Relaxed structures: PdAu

In PdAu, every Pd atom was replaced by Ni or Pt. Each began in the structure of PdAu, and the atoms and the lattice relaxed within its symmetry.

PdAu (R-3m), relaxed in AM05 (VASP):
{"group": "R-3m", "cell": {"a": 2.818, "c": 13.67}, "sites": [["Au", "3a", 0, 0, 0], ["Pd", "3b", 0, 0, 0.5]]}

PdAu (R-3m), relaxed in TPSS (VASP):
{"group": "R-3m", "cell": {"a": 2.846, "c": 13.797}, "sites": [["Au", "3a", 0, 0, 0], ["Pd", "3b", 0, 0, 0.5]]}

NiAu (R-3m), spin-polarized, relaxed in r2SCAN (VASP) (doubtful):
{"group": "R-3m", "cell": {"a": 2.788, "c": 12.76}, "sites": [["Au", "3a", 0, 0, 0], ["Ni", "3b", 0, 0, 0.5]]}

NiAu (R-3m), spin-polarized, relaxed in PBEsol (GPAW):
{"group": "R-3m", "cell": {"a": 2.78, "c": 12.682}, "sites": [["Au", "3a", 0, 0, 0], ["Ni", "3b", 0, 0, 0.5]]}

NiAu (R-3m), spin-polarized, relaxed in AM05 (VASP):
{"group": "R-3m", "cell": {"a": 2.757, "c": 12.651}, "sites": [["Au", "3a", 0, 0, 0], ["Ni", "3b", 0, 0, 0.5]]}

NiAu (R-3m), spin-polarized, relaxed in TPSS (VASP):
{"group": "R-3m", "cell": {"a": 2.782, "c": 12.767}, "sites": [["Au", "3a", 0, 0, 0], ["Ni", "3b", 0, 0, 0.5]]}

NiAu (R-3m), spin-polarized, relaxed in LDA (SIESTA):
{"group": "R-3m", "cell": {"a": 2.757, "c": 12.522}, "sites": [["Au", "3a", 0, 0, 0], ["Ni", "3b", 0, 0, 0.5]]}

PtAu (R-3m), relaxed in r2SCAN (VASP):
{"group": "R-3m", "cell": {"a": 2.831, "c": 14.124}, "sites": [["Au", "3a", 0, 0, 0], ["Pt", "3b", 0, 0, 0.5]]}

PtAu (R-3m), relaxed in AM05 (VASP):
{"group": "R-3m", "cell": {"a": 2.805, "c": 13.93}, "sites": [["Au", "3a", 0, 0, 0], ["Pt", "3b", 0, 0, 0.5]]}

PtAu (R-3m), relaxed in TPSS (VASP):
{"group": "R-3m", "cell": {"a": 2.833, "c": 14.077}, "sites": [["Au", "3a", 0, 0, 0], ["Pt", "3b", 0, 0, 0.5]]}

NiAu (R-3m), held on the lattice of PdAu, spin-polarized, relaxed in r2SCAN (VASP):
{"group": "R-3m", "cell": {"a": 2.855, "c": 13.803}, "sites": [["Au", "3a", 0, 0, 0], ["Ni", "3b", 0, 0, 0.5]]}

NiAu (R-3m), held on the lattice of PdAu, spin-polarized, relaxed in PBEsol (GPAW):
{"group": "R-3m", "cell": {"a": 2.834, "c": 13.736}, "sites": [["Au", "3a", 0, 0, 0], ["Ni", "3b", 0, 0, 0.5]]}

NiAu (R-3m), held on the lattice of PdAu, spin-polarized, relaxed in AM05 (VASP):
{"group": "R-3m", "cell": {"a": 2.818, "c": 13.67}, "sites": [["Au", "3a", 0, 0, 0], ["Ni", "3b", 0, 0, 0.5]]}

NiAu (R-3m), held on the lattice of PdAu, spin-polarized, relaxed in TPSS (VASP):
{"group": "R-3m", "cell": {"a": 2.846, "c": 13.797}, "sites": [["Au", "3a", 0, 0, 0], ["Ni", "3b", 0, 0, 0.5]]}

NiAu (R-3m), held on the lattice of PdAu, spin-polarized, relaxed in LDA (SIESTA):
{"group": "R-3m", "cell": {"a": 2.804, "c": 13.563}, "sites": [["Au", "3a", 0, 0, 0], ["Ni", "3b", 0, 0, 0.5]]}
